Relaxed structures: VW4CN4

In VW4CN4, one N atom in 16 (site 4 of 4) was replaced by F, P or As. All runs used one cell of 40 atoms, in which the atoms and the lattice relaxed.

VW4CN4 (P3m1), relaxed in r2SCAN:
{"group": "P3m1", "cell": {"a": 2.855, "c": 14.047}, "sites": [["C", "1c", "2/3", "1/3", 0.3953], ["N", "1c", "2/3", "1/3", 0.0061], ["N", "1c", "2/3", "1/3", 0.1949], ["N", "1c", "2/3", "1/3", 0.5982], ["N", "1c", "2/3", "1/3", 0.806], ["V", "1a", 0, 0, 0.1001], ["W", "1a", 0, 0, 0.2948], ["W", "1a", 0, 0, 0.4961], ["W", "1a", 0, 0, 0.7018], ["W", "1a", 0, 0, 0.9068]]}

VW4CN4 (P3m1), relaxed in PBEsol:
{"group": "P3m1", "cell": {"a": 2.842, "c": 13.988}, "sites": [["C", "1c", "2/3", "1/3", 0.6049], ["N", "1c", "2/3", "1/3", 0.194], ["N", "1c", "2/3", "1/3", 0.4018], ["N", "1c", "2/3", "1/3", 0.8056], ["N", "1c", "2/3", "1/3", 0.9932], ["V", "1a", 0, 0, 0.9], ["W", "1a", 0, 0, 0.0932], ["W", "1a", 0, 0, 0.2981], ["W", "1a", 0, 0, 0.5036], ["W", "1a", 0, 0, 0.7055]]}

F substituting for N (site 4 of 4) in VW4CN4 (P3m1), 1 in 16, relaxed in r2SCAN:
{"group": "P3m1", "cell": {"a": 5.722, "c": 14.225}, "sites": [["C", "1a", 0, 0, 0.3943], ["C", "3d", 0.0007, 0.5003, 0.3948], ["F", "1a", 0, 0, 0.8375], ["N", "1a", 0, 0, 0.0139], ["N", "1a", 0, 0, 0.1979], ["N", "1a", 0, 0, 0.5958], ["N", "3d", 0.0001, 0.5001, 0.1976], ["N", "3d", 0.5, 0, 0.7949], ["N", "3d", 0.5015, 0.0029, 0.5926], ["N", "3d", 0.5029, 0.0058, 0.0114], ["V", "1c", "2/3", "1/3", 0.1038], ["V", "3d", 0.1644, 0.3288, 0.1021], ["W", "1c", "2/3", "1/3", 0.2952], ["W", "1c", "2/3", "1/3", 0.4935], ["W", "1c", "2/3", "1/3", 0.6984], ["W", "1c", "2/3", "1/3", 0.9086], ["W", "3d", 0.1667, 0.3334, 0.2952], ["W", "3d", 0.1673, 0.3346, 0.4935], ["W", "3d", 0.1706, 0.3413, 0.6941], ["W", "3d", 0.1858, 0.3715, 0.9108]]}

F substituting for N (site 4 of 4) in VW4CN4 (P3m1), 1 in 16, relaxed in PBEsol:
{"group": "P3m1", "cell": {"a": 5.696, "c": 14.139}, "sites": [["C", "1a", 0, 0, 0.3942], ["C", "3d", 0.001, 0.5005, 0.3944], ["F", "1a", 0, 0, 0.8342], ["N", "1a", 0, 0, 0.0112], ["N", "1a", 0, 0, 0.1965], ["N", "1a", 0, 0, 0.5971], ["N", "3d", 0.0004, 0.5002, 0.7988], ["N", "3d", 0.0004, 0.5002, 0.1963], ["N", "3d", 0.5014, 0.0028, 0.5929], ["N", "3d", 0.5025, 0.005, 0.0112], ["V", "1c", "2/3", "1/3", 0.1031], ["V", "3d", 0.1651, 0.3303, 0.1017], ["W", "1c", "2/3", "1/3", 0.2946], ["W", "1c", "2/3", "1/3", 0.4936], ["W", "1c", "2/3", "1/3", 0.6989], ["W", "1c", "2/3", "1/3", 0.908], ["W", "3d", 0.1667, 0.3333, 0.2946], ["W", "3d", 0.167, 0.3339, 0.494], ["W", "3d", 0.1724, 0.3449, 0.6948], ["W", "3d", 0.1829, 0.3659, 0.9108]]}

P substituting for N (site 4 of 4) in VW4CN4 (P3m1), 1 in 16, relaxed in r2SCAN:
{"group": "P3m1", "cell": {"a": 5.751, "c": 14.186}, "sites": [["C", "1a", 0, 0, 0.3936], ["C", "3d", 0.0002, 0.5001, 0.3937], ["N", "1a", 0, 0, 0.0095], ["N", "1a", 0, 0, 0.1967], ["N", "1a", 0, 0, 0.5896], ["N", "3d", 0, 0.5, 0.1965], ["N", "3d", 0.5003, 0.0005, 0.8114], ["N", "3d", 0.5025, 0.0051, 0.5921], ["N", "3d", 0.5026, 0.0052, 0.0107], ["P", "1a", 0, 0, 0.8018], ["V", "1c", "2/3", "1/3", 0.102], ["V", "3d", 0.1664, 0.3329, 0.1023], ["W", "1c", "2/3", "1/3", 0.2947], ["W", "1c", "2/3", "1/3", 0.4926], ["W", "1c", "2/3", "1/3", 0.6973], ["W", "1c", "2/3", "1/3", 0.9096], ["W", "3d", 0.1663, 0.3325, 0.4935], ["W", "3d", 0.1667, 0.3333, 0.2947], ["W", "3d", 0.1734, 0.3469, 0.9123], ["W", "3d", 0.1802, 0.3603, 0.6969]]}

P substituting for N (site 4 of 4) in VW4CN4 (P3m1), 1 in 16, relaxed in PBEsol:
{"group": "P3m1", "cell": {"a": 5.726, "c": 14.111}, "sites": [["C", "1a", 0, 0, 0.3938], ["C", "3d", 0.0002, 0.5001, 0.3939], ["N", "1a", 0, 0, 0.0102], ["N", "1a", 0, 0, 0.1961], ["N", "1a", 0, 0, 0.591], ["N", "3d", 0.0002, 0.5001, 0.196], ["N", "3d", 0.5003, 0.0005, 0.8095], ["N", "3d", 0.5025, 0.005, 0.0112], ["N", "3d", 0.5025, 0.005, 0.5929], ["P", "1a", 0, 0, 0.8023], ["V", "1c", "2/3", "1/3", 0.102], ["V", "3d", 0.1663, 0.3326, 0.1021], ["W", "1c", "2/3", "1/3", 0.2946], ["W", "1c", "2/3", "1/3", 0.4936], ["W", "1c", "2/3", "1/3", 0.6993], ["W", "1c", "2/3", "1/3", 0.9092], ["W", "3d", 0.1666, 0.3332, 0.494], ["W", "3d", 0.1667, 0.3334, 0.2945], ["W", "3d", 0.1739, 0.3478, 0.912], ["W", "3d", 0.1784, 0.3568, 0.6964]]}

As substituting for N (site 4 of 4) in VW4CN4 (P3m1), 1 in 16, relaxed in r2SCAN:
{"group": "P3m1", "cell": {"a": 5.759, "c": 14.32}, "sites": [["As", "1a", 0, 0, 0.8011], ["C", "1a", 0, 0, 0.3919], ["C", "3d", 0.0001, 0.5001, 0.3922], ["N", "1a", 0, 0, 0.0112], ["N", "1a", 0, 0, 0.1974], ["N", "1a", 0, 0, 0.5855], ["N", "3d", 0.0011, 0.5006, 0.818], ["N", "3d", 0.5, 0, 0.197], ["N", "3d", 0.5023, 0.0047, 0.588], ["N", "3d", 0.5031, 0.0062, 0.0132], ["V", "1c", "2/3", "1/3", 0.1036], ["V", "3d", 0.1667, 0.3334, 0.1038], ["W", "1c", "2/3", "1/3", 0.2942], ["W", "1c", "2/3", "1/3", 0.4903], ["W", "1c", "2/3", "1/3", 0.692], ["W", "1c", "2/3", "1/3", 0.9114], ["W", "3d", 0.1657, 0.3314, 0.4912], ["W", "3d", 0.1667, 0.3333, 0.2942], ["W", "3d", 0.1751, 0.3502, 0.9162], ["W", "3d", 0.1856, 0.3712, 0.6934]]}

As substituting for N (site 4 of 4) in VW4CN4 (P3m1), 1 in 16, relaxed in PBEsol:
{"group": "P3m1", "cell": {"a": 5.734, "c": 14.209}, "sites": [["As", "1a", 0, 0, 0.8014], ["C", "1a", 0, 0, 0.3925], ["C", "3d", 0.0002, 0.5001, 0.3929], ["N", "1a", 0, 0, 0.0117], ["N", "1a", 0, 0, 0.1967], ["N", "1a", 0, 0, 0.5878], ["N", "3d", 0.0001, 0.5001, 0.1965], ["N", "3d", 0.5004, 0.0008, 0.8135], ["N", "3d", 0.5027, 0.0053, 0.5902], ["N", "3d", 0.503, 0.0059, 0.0132], ["V", "1c", "2/3", "1/3", 0.1033], ["V", "3d", 0.1663, 0.3326, 0.1032], ["W", "1c", "2/3", "1/3", 0.2944], ["W", "1c", "2/3", "1/3", 0.4921], ["W", "1c", "2/3", "1/3", 0.6985], ["W", "1c", "2/3", "1/3", 0.9108], ["W", "3d", 0.1665, 0.333, 0.4921], ["W", "3d", 0.1667, 0.3335, 0.2942], ["W", "3d", 0.1761, 0.3522, 0.9151], ["W", "3d", 0.1829, 0.3659, 0.6928]]}
